Crystal record: Ho2MnGa10 (I4/mmm)

The starting structure is that of La2NiGa10 (I4/mmm), with La replaced by Ho, and Ni replaced by Mn.

VASP relaxed the atoms and the lattice in PBE, with PBE PAW potentials (Mn_pv, Ga_d, Ho_3), a 520 eV cutoff, Gaussian smearing of 0.1 eV and 6×6×6 k-points along the computed cell's own vectors. The spins are collinear and spin–orbit coupling is left out, so no moment has an orbital part. An atom's moment is the part within a sphere round it, so the atoms' moments needn't add up to the cell's. In a test, such moments on V to Ni lay typically 0.2 to 0.4 μB from measured ordered moments. In a test, a search of spin orders like the one below ended with antiparallel spins for three in four known antiferromagnets, and with parallel ones for seven in eight ferromagnets.

Computing times, on virtual CPUs of a shared server
Method | k-points | Work | Runs | Total CPU time
PBE (VASP) | 6×6×6 | 1 cell of 13 atoms, relaxed | 8 | 12 h
A total includes any relaxation, mostly from another method's geometry, and further runs for band edges, spin states, other properties or references, whose cells and meshes can differ.

A machine-learned potential finds that the relaxed structure, once disturbed, distorts and gains about 12 meV per atom or more. The 4f electrons of Ho are frozen in the core, as in Ho³⁺, so no computed moment includes theirs. By Hund's rules the free ion has 10 μB, from spin and orbit together, and a crystal's field can lower that. The PBE formation energy is against the pure elements, each relaxed by the same method, and has no fitted corrections. In a test on known compounds, such values lay typically 0.05 eV per atom from measured enthalpies, and over 0.18 in one case of ten. It doesn't show whether the crystal is stable against other compounds.

The crystal is tetragonal, I4/mmm (No. 139), with a = 4.211 Å, c = 28.105 Å. These and the sites are of the conventional cell, and the computed one has 13 atoms.

Element | Site | Position | Spin moment in PBE, without the 4f electrons of Ho (μB)
Mn | 2b | 0, 0, 1/2 | 2.39
Ga | 4d | 0, 1/2, 1/4 | −0.01
Ga | 8g | 0, 1/2, 0.0504 | −0.03
Ga | 4e | 0, 0, 0.1088 | 0.00
Ga | 4e | 0, 0, 0.1951 | −0.01
Ho | 4e | 0, 0, 0.3649 | −0.07

Property | Method and value
Net spin moment of the 13-atom cell, without the 4f electrons of Ho | PBE gives 2.11 μB
Formation energy | PBE gives −0.275 eV/atom
Volume | PBE gives 19.16 Å³ per atom

In PBE the state given has parallel spins, and no gap or one of under 0.1 eV. Its spins started with sizes of 4 μB on Mn. The crystal was first relaxed from a start with parallel spins, and two other patterns of signs were then tried at that geometry. The first state is the one given. The nearest other had antiparallel spins that cancel, and lay 4 meV per atom of Mn above it. So small a difference leaves the true order open. The relaxation kept the symmetry of the atoms and their starting spins. Any distortions of under 0.02 Å were then averaged out.